Relaxed structures: InAlPAs

One point defect at a time was put into InAlPAs: In-on-P antisite (next to 4 In); As vacancy (next to 3 Al and 1 In); Al-on-In antisite (site 3 of 3). The perfect cell has 36 atoms. Its lattice was held, and the atoms relaxed.

InAlPAs (P3m1), relaxed in r2SCAN (VASP):
{"group": "P3m1", "cell": {"a": 4.082, "c": 20.191}, "sites": [["Al", "1b", "1/3", "2/3", 0.3315], ["Al", "1c", "2/3", "1/3", 0.1783], ["Al", "1c", "2/3", "1/3", 0.4934], ["As", "1b", "1/3", "2/3", 0.139], ["As", "1b", "1/3", "2/3", 0.4538], ["As", "1b", "1/3", "2/3", 0.7859], ["In", "1b", "1/3", "2/3", 0.0079], ["In", "1b", "1/3", "2/3", 0.6558], ["In", "1c", "2/3", "1/3", 0.8367], ["P", "1c", "2/3", "1/3", 0.2963], ["P", "1c", "2/3", "1/3", 0.6106], ["P", "1c", "2/3", "1/3", 0.9629]]}

InAlPAs (P3m1), relaxed in PBEsol (VASP):
{"group": "P3m1", "cell": {"a": 4.075, "c": 20.131}, "sites": [["Al", "1b", "1/3", "2/3", 0.5066], ["Al", "1b", "1/3", "2/3", 0.8219], ["Al", "1c", "2/3", "1/3", 0.6689], ["As", "1c", "2/3", "1/3", 0.2139], ["As", "1c", "2/3", "1/3", 0.5462], ["As", "1c", "2/3", "1/3", 0.8613], ["In", "1b", "1/3", "2/3", 0.1631], ["In", "1c", "2/3", "1/3", 0.3441], ["In", "1c", "2/3", "1/3", 0.9924], ["P", "1b", "1/3", "2/3", 0.0371], ["P", "1b", "1/3", "2/3", 0.3889], ["P", "1b", "1/3", "2/3", 0.7035]]}

A neutral In-on-P antisite (next to 4 In) in InAlPAs (P3m1), 36-atom cell, spin-polarized, relaxed in r2SCAN (VASP):
{"group": "P31m", "cell": {"a": 7.07, "c": 20.191}, "sites": [["Al", "1a", 0, 0, 0.1799], ["Al", "1a", 0, 0, 0.4945], ["Al", "2b", "1/3", "2/3", 0.1839], ["Al", "2b", "1/3", "2/3", 0.4909], ["Al", "3c", 0, 0.6684, 0.3331], ["As", "3c", 0, 0.6578, 0.7807], ["As", "3c", 0, 0.6622, 0.1445], ["As", "3c", 0, 0.6688, 0.4539], ["In", "1a", 0, 0, 0.8224], ["In", "1a", 0, 0, 0.9535], ["In", "2b", "1/3", "2/3", 0.8352], ["In", "3c", 0, 0.6528, 0.0152], ["In", "3c", 0, 0.6614, 0.6519], ["P", "1a", 0, 0, 0.2972], ["P", "1a", 0, 0, 0.6111], ["P", "2b", "1/3", "2/3", 0.3003], ["P", "2b", "1/3", "2/3", 0.6067], ["P", "2b", "1/3", "2/3", 0.9626]]}

A neutral In-on-P antisite (next to 4 In) in InAlPAs (P3m1), 36-atom cell, spin-polarized, relaxed in PBEsol (VASP):
{"group": "P31m", "cell": {"a": 7.059, "c": 20.131}, "sites": [["Al", "1a", 0, 0, 0.1792], ["Al", "1a", 0, 0, 0.495], ["Al", "2b", "1/3", "2/3", 0.1839], ["Al", "2b", "1/3", "2/3", 0.4906], ["Al", "3c", 0, 0.6688, 0.3325], ["As", "3c", 0, 0.6578, 0.781], ["As", "3c", 0, 0.662, 0.1443], ["As", "3c", 0, 0.6694, 0.4539], ["In", "1a", 0, 0, 0.8228], ["In", "1a", 0, 0, 0.9539], ["In", "2b", "1/3", "2/3", 0.8355], ["In", "3c", 0, 0.6516, 0.015], ["In", "3c", 0, 0.661, 0.652], ["P", "1a", 0, 0, 0.2969], ["P", "1a", 0, 0, 0.6121], ["P", "2b", "1/3", "2/3", 0.3007], ["P", "2b", "1/3", "2/3", 0.6069], ["P", "2b", "1/3", "2/3", 0.9624]]}

A neutral As vacancy (next to 3 Al and 1 In) in InAlPAs (P3m1), 36-atom cell, spin-polarized, relaxed in r2SCAN (VASP):
{"group": "P31m", "cell": {"a": 7.07, "c": 20.191}, "sites": [["Al", "1a", 0, 0, 0.3299], ["Al", "2b", "1/3", "2/3", 0.3256], ["Al", "3c", 0, 0.3334, 0.1713], ["Al", "3c", 0, 0.3359, 0.492], ["As", "1a", 0, 0, 0.4527], ["As", "1a", 0, 0, 0.7832], ["As", "2b", "1/3", "2/3", 0.1339], ["As", "2b", "1/3", "2/3", 0.4494], ["As", "2b", "1/3", "2/3", 0.7922], ["In", "1a", 0, 0, 0.0455], ["In", "1a", 0, 0, 0.6527], ["In", "2b", "1/3", "2/3", 0.0022], ["In", "2b", "1/3", "2/3", 0.66], ["In", "3c", 0, 0.3226, 0.8421], ["P", "3c", 0, 0.3098, 0.9698], ["P", "3c", 0, 0.3276, 0.2901], ["P", "3c", 0, 0.3377, 0.6103]]}

A neutral As vacancy (next to 3 Al and 1 In) in InAlPAs (P3m1), 36-atom cell, spin-polarized, relaxed in PBEsol (VASP):
{"group": "P31m", "cell": {"a": 7.059, "c": 20.131}, "sites": [["Al", "1a", 0, 0, 0.33], ["Al", "2b", "1/3", "2/3", 0.3236], ["Al", "3c", 0, 0.3248, 0.1695], ["Al", "3c", 0, 0.3369, 0.4918], ["As", "1a", 0, 0, 0.4534], ["As", "1a", 0, 0, 0.7827], ["As", "2b", "1/3", "2/3", 0.1339], ["As", "2b", "1/3", "2/3", 0.4483], ["As", "2b", "1/3", "2/3", 0.7935], ["In", "1a", 0, 0, 0.0478], ["In", "1a", 0, 0, 0.6518], ["In", "2b", "1/3", "2/3", 0.0025], ["In", "2b", "1/3", "2/3", 0.661], ["In", "3c", 0, 0.3208, 0.8432], ["P", "3c", 0, 0.3075, 0.9709], ["P", "3c", 0, 0.3261, 0.2891], ["P", "3c", 0, 0.339, 0.6109]]}

A neutral Al-on-In antisite (site 3 of 3) in InAlPAs (P3m1), 36-atom cell, relaxed in r2SCAN (VASP):
{"group": "P31m", "cell": {"a": 7.07, "c": 20.191}, "sites": [["Al", "1a", 0, 0, 0.1782], ["Al", "1a", 0, 0, 0.4934], ["Al", "1a", 0, 0, 0.8358], ["Al", "2b", "1/3", "2/3", 0.1768], ["Al", "2b", "1/3", "2/3", 0.4951], ["Al", "3c", 0, 0.6659, 0.3316], ["As", "3c", 0, 0.6657, 0.4544], ["As", "3c", 0, 0.6684, 0.1373], ["As", "3c", 0, 0.6842, 0.7892], ["In", "2b", "1/3", "2/3", 0.8361], ["In", "3c", 0, 0.6694, 0.6582], ["In", "3c", 0, 0.6708, 0.0056], ["P", "1a", 0, 0, 0.2966], ["P", "1a", 0, 0, 0.6106], ["P", "1a", 0, 0, 0.9546], ["P", "2b", "1/3", "2/3", 0.2954], ["P", "2b", "1/3", "2/3", 0.6131], ["P", "2b", "1/3", "2/3", 0.9625]]}

A neutral Al-on-In antisite (site 3 of 3) in InAlPAs (P3m1), 36-atom cell, relaxed in PBEsol (VASP):
{"group": "P31m", "cell": {"a": 7.059, "c": 20.131}, "sites": [["Al", "1a", 0, 0, 0.1781], ["Al", "1a", 0, 0, 0.4933], ["Al", "1a", 0, 0, 0.8362], ["Al", "2b", "1/3", "2/3", 0.1766], ["Al", "2b", "1/3", "2/3", 0.4953], ["Al", "3c", 0, 0.6658, 0.3312], ["As", "3c", 0, 0.6655, 0.4544], ["As", "3c", 0, 0.6684, 0.137], ["As", "3c", 0, 0.6837, 0.7892], ["In", "2b", "1/3", "2/3", 0.8362], ["In", "3c", 0, 0.6694, 0.6582], ["In", "3c", 0, 0.6705, 0.0054], ["P", "1a", 0, 0, 0.2968], ["P", "1a", 0, 0, 0.6109], ["P", "1a", 0, 0, 0.9552], ["P", "2b", "1/3", "2/3", 0.2955], ["P", "2b", "1/3", "2/3", 0.6137], ["P", "2b", "1/3", "2/3", 0.9624]]}
